Crystal record: VSnS2Se2 (P-3m1)

This crystal was modelled from VPtS2Se2 (P-3m1; itself made from PtSe2 by substitution) by replacing Pt by Sn.

Method
VASP relaxed the cell in PBE+D3(BJ), with PBE PAW potentials (S, V_sv, Se, Sn_d), a 500 eV cutoff, Gaussian smearing of 0.1 eV.

Computing times, on virtual CPUs of a shared server
Method | k-points | One run
PBE+D3(BJ) (VASP) | 13×13×4 | 3 min on 4 CPUs
One run is the wall time to compute the 6-atom cell from scratch, at fixed geometry with those k-points, plus any analysis of its bands, orbitals and charges, which differs between methods.

A machine-learned potential finds that this structure, once disturbed, distorts and gains at least 18 meV per atom. The density of states is a broadened average over interpolated bands, and can be 20% or more from the value at the Fermi level itself. The formation energy's elemental references include the S8 molecule. The spins were started parallel, and another order may lie lower.

Structure
The crystal is trigonal, P-3m1 (No. 164), with a = 3.573 Å, c = 11.367 Å. Its sites are S 2d (1/3, 2/3, 0.1130); V 1a (0, 0, 0); Se 2d (2/3, 1/3, 0.3511); Sn 1b (0, 0, 1/2).

Properties
Property | PBE+D3(BJ)
Formation energy (eV/atom) | −0.517
Spin moment per atom (μB) | 0.19
Volume per atom (Å³) | 20.95
Density of states at E_F (states/eV per atom) | 0.57

It has no band gap in PBE+D3(BJ), and the states at the Fermi level are mainly V d.